Ir6GeSi2 (P-6)

This crystal was built from Pd6GeSi2 (P-6; itself made from Pd2Si by substitution) by replacing Pd by Ir.

The geometry is from r2SCAN (VASP, 500 eV cutoff) under symmetry constraints. Values from PBE (VASP) and the machine-learned potential PET-OMAD-S follow a separate relaxation.

Computing times, on virtual CPUs of a shared server
Method | k-points | One run
r2SCAN (VASP) | 6×6×10 | 3.3 min on 2 CPUs
PBE (VASP) | 6×6×10 | 2 min on 1 CPU
PET-OMAD-S | n/a | under 1 s on 1 CPU
One run is the wall time to compute the 9-atom cell from scratch, at fixed geometry with those k-points, plus any analysis of its bands, orbitals and charges, which differs between methods.

A machine-learned potential finds that this structure, once disturbed, distorts and gains at least 29 meV per atom. The density of states is a broadened average over interpolated bands, and can be 20% or more from the value at the Fermi level itself.

The crystal is hexagonal, P-6 (No. 174), with a = 6.299 Å, c = 3.754 Å. Its sites are Si 1c (1/3, 2/3, 0), 1b (0, 0, 1/2); Ge 1e (2/3, 1/3, 0); Ir 3j (0.2627, 0.0058, 0), 3k (0.0447, 0.6308, 1/2).

At 0 K, PET-OMAD-S finds it unstable, with imaginary vibration at the zone centre (down to 70i cm⁻¹).

Property | Method and value
Formation energy (eV/atom) | r2SCAN gives −0.244, PBE gives −0.213, PET-OMAD-S gives −0.243
Volume per atom (Å³) | r2SCAN gives 14.33, PBE gives 14.59, PET-OMAD-S gives 14.05
Bulk modulus (GPa) | PET-OMAD-S gives 251
Density of states at E_F (states/eV per atom) | r2SCAN gives 0.93, PBE gives 1.01

It has no band gap in r2SCAN, and the states at the Fermi level are mainly Ir d.